Relaxed structures: Hg2PCl2

In Hg2PCl2, one P atom in 6 was replaced by C or Pb. All runs used one cell of 30 atoms, in which the atoms and the lattice relaxed.

Hg2PCl2 (C2/m), relaxed in optPBE-vdW (VASP):
{"group": "C2/m", "cell": {"a": 8.854, "b": 8.157, "c": 7.822, "beta": 117.09}, "sites": [["Cl", "4h", 0, 0.2263, 0.5], ["Cl", "4i", 0.1071, 0.5, 0.2186], ["Hg", "4e", 0.25, 0.25, 0], ["Hg", "4i", 0.2118, 0, 0.4293], ["P", "4i", 0.1393, 0, 0.0856]]}

Hg2PCl2 (C2/m), relaxed in r2SCAN+rVV10 (our DFT code):
{"group": "C2/m", "cell": {"a": 8.66, "b": 7.969, "c": 7.684, "beta": 117.32}, "sites": [["Cl", "4h", 0, 0.2244, 0.5], ["Cl", "4i", 0.1055, 0.5, 0.2191], ["Hg", "4e", 0.25, 0.25, 0], ["Hg", "4i", 0.2164, 0, 0.4282], ["P", "4i", 0.1409, 0, 0.0858]]}

Hg2PCl2 (C2/m), relaxed in HSE06 (our DFT code):
{"group": "C2/m", "cell": {"a": 8.839, "b": 8.061, "c": 7.659, "beta": 116.57}, "sites": [["Cl", "4h", 0, 0.2219, 0.5], ["Cl", "4i", 0.1101, 0.5, 0.2235], ["Hg", "4e", 0.25, 0.25, 0], ["Hg", "4i", 0.2074, 0, 0.4279], ["P", "4i", 0.1383, 0, 0.0839]]}

C substituting for P in Hg2PCl2 (C2/m), 1 in 6, relaxed in r2SCAN (our DFT code):
30
Lattice="0 7.8566 0 -5.2441 0 -6.7637 -7.8001 3.9283 6.8797" pbc="T T T"
Cl -5.115 3.928 -5.237
Hg -4.577 7.857 -4.125
Cl -7.121 1.763 -3.379
Cl -7.121 6.094 -3.379
Hg -4.744 3.928 -2.854
Hg -9.29 7.857 -2.859
Cl -4.606 7.857 -1.71
Cl -8.868 3.928 -1.318
P -5.245 3.928 -0.508
P -9.814 7.857 -0.453
P -0.644 7.857 -0.375
Hg -6.566 5.905 0.008
Hg -6.566 9.809 0.008
Hg -2.068 1.922 0.13
Hg -10.983 5.731 0.145
Hg -2.068 5.934 0.13
Hg -10.983 9.982 0.145
C -12.13 3.928 0.621
P -3.393 3.928 0.613
P -7.893 7.857 0.577
Cl -4.24 7.857 1.414
Cl -8.484 3.928 1.687
Hg -3.801 3.928 3.008
Hg -8.236 7.857 2.959
Cl -6.001 5.685 3.431
Cl -6.001 10.028 3.431
Cl -10.387 6.102 3.529
Cl -10.387 9.611 3.529
Hg -8.215 3.928 4.096
Cl -7.916 7.857 5.358

C substituting for P in Hg2PCl2 (C2/m), 1 in 6, relaxed in PBEsol (our DFT code):
30
Lattice="0 7.8094 0 -5.1869 0 -6.7095 -7.681 3.9047 6.7981" pbc="T T T"
Cl -5.068 3.905 -5.215
Hg -4.538 7.809 -4.092
Cl -7.051 1.753 -3.394
Cl -7.051 6.056 -3.394
Cl -2.555 2.152 -3.305
Cl -2.555 5.657 -3.305
Hg -9.152 7.809 -2.87
Hg -4.641 3.905 -2.849
Cl -4.59 7.809 -1.699
Cl -8.73 3.905 -1.295
P -5.183 3.905 -0.522
P -9.705 7.809 -0.481
P -0.639 7.809 -0.382
Hg -6.479 5.87 0.006
Hg -6.479 9.749 0.006
Hg -2.039 1.908 0.135
Hg -10.836 5.697 0.124
Hg -2.039 5.901 0.135
Hg -10.836 9.922 0.124
C -11.95 3.905 0.598
P -3.339 3.905 0.611
P -7.791 7.809 0.568
Cl -4.196 7.809 1.354
Cl -8.365 3.905 1.636
Hg -8.145 7.809 2.937
Hg -3.748 3.905 2.995
Cl -5.902 5.649 3.382
Cl -5.902 9.97 3.382
Hg -8.062 3.905 4.026
Cl -7.772 7.809 5.314

C substituting for P in Hg2PCl2 (C2/m), 1 in 6, relaxed in optPBE-vdW (VASP):
30
Lattice="0 8.0004 0 -5.2926 0 -6.861 -7.9005 4.0002 7.0006" pbc="T T T"
Cl -5.148 4 -5.322
Hg -4.65 8 -4.174
Cl -7.181 1.807 -3.42
Cl -7.181 6.194 -3.42
Hg -4.796 4 -2.898
Hg -9.34 8 -2.897
Cl -4.656 8 -1.713
Cl -8.973 4 -1.322
P -5.306 4 -0.508
P -9.919 8 -0.45
P -0.646 8 -0.392
Hg -6.643 6.014 0.035
Hg -6.643 9.987 0.035
Hg -2.099 1.959 0.111
Hg -2.099 6.041 0.111
Hg -11.108 5.832 0.17
Hg -11.108 10.169 0.17
P -3.44 4 0.627
P -7.995 8 0.614
C -12.288 4 0.653
Cl -4.279 8 1.427
Cl -8.589 4 1.701
Hg -8.367 8 3.042
Hg -3.876 4 3.061
Cl -6.085 5.812 3.486
Cl -6.085 10.189 3.486
Cl -10.504 6.198 3.623
Cl -10.504 9.803 3.623
Hg -8.282 4 4.153
Cl -8.007 8 5.482

C substituting for P in Hg2PCl2 (C2/m), 1 in 6, relaxed in r2SCAN+rVV10 (our DFT code):
30
Lattice="0 7.8263 0 -5.1588 0 -6.7116 -7.7203 3.9131 6.8633" pbc="T T T"
Cl -5.032 3.913 -5.219
Hg -4.523 7.826 -4.054
Cl -6.948 1.742 -3.323
Cl -6.948 6.085 -3.323
Hg -4.734 3.913 -2.838
Hg -9.149 7.826 -2.79
Cl -4.477 7.826 -1.619
Cl -8.76 3.913 -1.322
P -5.194 3.913 -0.5
P -9.702 7.826 -0.416
P -0.643 7.826 -0.38
Hg -6.487 5.883 0.022
Hg -6.487 9.769 0.022
Hg -2.044 1.923 0.087
Hg -2.044 5.904 0.087
Hg -10.849 5.715 0.207
Hg -10.849 9.938 0.207
P -3.344 3.913 0.607
P -7.786 7.826 0.603
C -11.979 3.913 0.664
Cl -4.176 7.826 1.459
Cl -8.422 3.913 1.653
Hg -3.761 3.913 2.973
Hg -8.115 7.826 2.972
Cl -5.98 5.661 3.426
Cl -5.98 9.992 3.426
Cl -10.265 6.067 3.537
Cl -10.265 9.585 3.537
Hg -8.126 3.913 4.068
Cl -7.837 7.826 5.369

C substituting for P in Hg2PCl2 (C2/m), 1 in 6, relaxed in HSE06 (our DFT code):
30
Lattice="0 7.8762 0 -5.3476 0 -6.8293 -7.8185 3.9381 6.8414" pbc="T T T"
Cl -5.173 3.938 -5.258
Hg -4.67 7.876 -4.222
Cl -7.297 1.781 -3.537
Cl -7.297 6.095 -3.537
Cl -2.64 2.167 -3.366
Cl -2.64 5.709 -3.366
Hg -9.321 7.876 -2.983
Hg -4.71 3.938 -2.889
Cl -4.793 7.876 -1.844
Cl -8.929 3.938 -1.365
P -9.88 7.876 -0.554
P -5.278 3.938 -0.54
P -0.635 7.876 -0.376
Hg -11.078 5.741 0.01
Hg -6.621 5.917 -0.011
Hg -6.621 9.836 -0.011
Hg -11.078 10.012 0.01
Hg -2.082 1.922 0.172
Hg -2.082 5.954 0.172
C -12.238 3.938 0.502
P -7.981 7.876 0.527
P -3.438 3.938 0.606
Cl -4.304 7.876 1.332
Cl -8.481 3.938 1.674
Hg -8.381 7.876 2.919
Hg -3.879 3.938 3.021
Cl -5.992 5.711 3.447
Cl -5.992 10.041 3.447
Hg -8.195 3.938 4.06
Cl -7.97 7.876 5.302

Pb substituting for P in Hg2PCl2 (C2/m), 1 in 6, relaxed in r2SCAN (our DFT code):
30
Lattice="0 7.9498 0 -5.8278 0 -6.9865 -8.2541 3.9749 6.8106" pbc="T T T"
Cl -5.584 3.975 -5.437
Hg -6.128 7.95 -3.61
Hg -5.169 3.975 -3.055
Cl -7.735 1.998 -3
Cl -7.735 5.952 -3
Hg -9.921 7.95 -2.901
Cl -10.303 3.975 -1.956
Cl -4.942 7.95 -1.319
P -1.074 7.95 -0.953
P -5.595 3.975 -0.677
Hg -2.454 1.964 -0.512
Hg -2.454 5.986 -0.512
P -10.198 7.95 -0.53
Hg -6.913 1.996 -0.055
Hg -6.913 5.953 -0.055
P -3.64 3.975 0.305
Hg -11.384 5.97 0.352
Hg -11.384 9.93 0.352
P -8.27 7.95 0.457
Pb -13.3 3.975 0.746
Cl -9.096 3.975 1.144
Cl -3.965 7.95 1.724
Hg -4.122 3.975 2.675
Hg -8.733 7.95 2.818
Cl -6.552 5.815 2.931
Cl -6.552 10.084 2.931
Cl -11.201 6.142 3.241
Cl -11.201 9.757 3.241
Hg -8.411 3.975 3.619
Cl -8.557 7.95 5.206

Pb substituting for P in Hg2PCl2 (C2/m), 1 in 6, relaxed in PBEsol (our DFT code):
30
Lattice="0 7.8859 0 -5.8274 0 -6.9482 -8.1558 3.943 6.6917" pbc="T T T"
Pb -5.076 7.886 -6.006
Cl -5.506 3.943 -5.452
Hg -6.142 7.886 -3.543
Hg -5.117 3.943 -3.084
Cl -7.714 2.008 -2.991
Cl -7.714 5.878 -2.991
Hg -9.81 7.886 -2.926
Cl -10.308 3.943 -1.992
Cl -4.911 7.886 -1.298
P -1.062 7.886 -0.967
P -5.572 3.943 -0.728
Hg -2.448 1.949 -0.559
Hg -2.448 5.937 -0.559
P -10.147 7.886 -0.574
Hg -6.878 1.982 -0.1
Hg -6.878 5.904 -0.1
P -3.622 3.943 0.262
Hg -11.268 5.89 0.321
Hg -11.268 9.882 0.321
P -8.218 7.886 0.413
Cl -9.036 3.943 1.06
Cl -3.884 7.886 1.671
Hg -4.134 3.943 2.612
Cl -6.48 5.776 2.815
Hg -8.712 7.886 2.756
Cl -6.48 9.995 2.815
Cl -11.089 6.093 3.163
Cl -11.089 9.679 3.163
Hg -8.246 3.943 3.521
Cl -8.491 7.886 5.127

Pb substituting for P in Hg2PCl2 (C2/m), 1 in 6, relaxed in optPBE-vdW (VASP):
30
Lattice="0 8.1283 0 -5.837 0 -7.0821 -8.3102 4.0641 6.9397" pbc="T T T"
Pb -5.073 8.128 -6.096
Cl -5.657 4.064 -5.514
Hg -6.165 8.128 -3.579
Hg -5.168 4.064 -3.093
Cl -7.754 2.065 -3.026
Cl -7.754 6.064 -3.026
Hg -9.973 8.128 -2.955
Cl -10.33 4.064 -1.944
Cl -4.952 8.128 -1.283
P -1.058 8.128 -0.973
P -5.613 4.064 -0.664
Hg -2.446 2.011 -0.528
Hg -2.446 6.118 -0.528
P -10.254 8.128 -0.54
Hg -6.95 2.051 0
Hg -6.95 6.077 0
P -3.637 4.064 0.319
Hg -11.505 6.109 0.297
Hg -11.505 10.148 0.297
P -8.333 8.128 0.493
Cl -9.125 4.064 1.172
Cl -3.937 8.128 1.73
Hg -4.126 4.064 2.737
Hg -8.869 8.128 2.896
Cl -6.559 5.972 2.994
Cl -6.559 10.285 2.994
Cl -11.262 6.279 3.34
Cl -11.262 9.977 3.34
Hg -8.44 4.064 3.679
Cl -8.543 8.128 5.325

Pb substituting for P in Hg2PCl2 (C2/m), 1 in 6, relaxed in r2SCAN+rVV10 (our DFT code):
30
Lattice="0 7.8597 0 -5.6567 0 -6.9039 -8.1727 3.9298 6.8642" pbc="T T T"
Pb -4.904 7.86 -5.939
Cl -5.497 3.93 -5.361
Hg -6.061 7.86 -3.545
Hg -5.041 3.93 -2.985
Cl -7.614 2.007 -2.92
Cl -7.614 5.853 -2.92
Hg -9.82 7.86 -2.862
Cl -10.118 3.93 -1.783
Cl -4.834 7.86 -1.296
P -1.016 7.86 -0.952
P -5.472 3.93 -0.611
Hg -2.371 1.95 -0.467
Hg -2.371 5.909 -0.467
P -10.055 7.86 -0.491
Hg -6.786 1.971 0.021
Hg -6.786 5.888 0.021
P -3.535 3.93 0.389
Hg -11.215 5.9 0.409
Hg -11.215 9.819 0.409
P -8.15 7.86 0.531
Cl -8.921 3.93 1.243
Cl -3.889 7.86 1.687
Hg -4.032 3.93 2.756
Hg -8.669 7.86 2.885
Cl -6.403 5.785 3.002
Cl -6.403 9.935 3.002
Cl -11.014 6.066 3.341
Cl -11.014 9.653 3.341
Hg -8.255 3.93 3.698
Cl -8.368 7.86 5.271

Pb substituting for P in Hg2PCl2 (C2/m), 1 in 6, relaxed in HSE06 (our DFT code):
30
Lattice="0 8.0129 0 -6.0062 0 -7.0816 -8.3098 4.0064 6.7389" pbc="T T T"
Cl -5.668 4.006 -5.532
Hg -6.213 8.013 -3.679
Cl -3.084 2.186 -3.616
Cl -3.084 5.827 -3.616
Hg -5.259 4.006 -3.161
Cl -7.849 1.962 -3.065
Cl -7.849 6.051 -3.065
Hg -10.011 8.013 -2.938
Cl -10.49 4.006 -2.195
Cl -5.048 8.013 -1.361
P -1.123 8.013 -0.947
P -5.718 4.006 -0.784
Hg -2.534 1.971 -0.573
Hg -2.534 6.042 -0.573
P -10.331 8.013 -0.566
Hg -7.035 2.011 -0.179
Hg -7.035 6.002 -0.179
P -3.752 4.006 0.186
Hg -11.512 6 0.303
Hg -11.512 10.026 0.303
P -8.371 8.013 0.368
Pb -13.519 4.006 0.553
Cl -9.283 4.006 1.054
Cl -4.026 8.013 1.79
Hg -4.23 4.006 2.552
Hg -8.747 8.013 2.738
Cl -6.702 5.819 2.828
Cl -6.702 10.207 2.828
Hg -8.494 4.006 3.542
Cl -8.714 8.013 5.106
